Ba2Zn3S5 (Cmmm)

This crystal was modelled from Ba2Cu3O5 (Cmmm) by replacing O by S, then replacing Cu by Zn.

Method
We optimised the atoms and lattice with plane-wave r2SCAN in our DFT code, keeping the symmetry. For comparison we relaxed it with PBEsol (our DFT code), the machine-learned potential MACE-MPA-0 and OFR2 (VASP).

Computing times, on virtual CPUs of a shared AMD EPYC server
Method | k-points | One run
r2SCAN (our DFT code) | 8×7×7 | 2.2 min on 1 CPU
PBEsol (our DFT code) | 8×7×7 | 66 s on 1 CPU
r2SCAN (our DFT code, second run) | 8×7×7 | 1.7 min on 1 CPU
OFR2 (VASP) | 8×7×7 | not given
HSE06 (our DFT code) | 8×7×7 | 60 s on 12 CPUs
MACE-MPA-0 | n/a | under 1 s on 1 CPU
One run is the wall time to compute the 10-atom cell from scratch, at fixed geometry with those k-points, plus any analysis of its bands, orbitals and charges, which differs between methods.

A machine-learned potential finds that this structure, once disturbed, distorts and gains at least 153 meV per atom. The formation energy's elemental references include the S8 molecule. OFR2 is an orbital-free form of r2SCAN, made for metals, which takes the density's Laplacian in place of the kinetic energy density. The density of states is a broadened average over interpolated bands, and can be 20% or more from the value at the Fermi level itself.

Structure
Orthorhombic, Cmmm (No. 65), with a = 4.977 Å, b = 24.014 Å, c = 4.232 Å
S 2d (0, 0, 1/2), 4j (0, 0.2050, 1/2), 4j (0, 0.3995, 1/2)
Zn 2c (0, 1/2, 1/2), 4j (0, 0.3002, 1/2)
Ba 4i (0, 0.1024, 0)

Stability
At 0 K, r2SCAN finds it unstable, with imaginary vibration at the zone centre (down to 93i cm⁻¹).

Properties
Property | r2SCAN | PBEsol | MACE-MPA-0 | OFR2
Formation energy (eV/atom) | −1.260 | −1.074 | −1.061 | n/a
Volume per atom (Å³) | 25.29 | 24.30 | 25.86 | 24.50
Density of states at E_F (states/eV per atom) | 0.10 | 0.18 | n/a | 0.15
Highest phonon at Γ (cm⁻¹) | 346 | 337 | 302 | n/a

It has no band gap in r2SCAN, and the states at the Fermi level are mainly S p.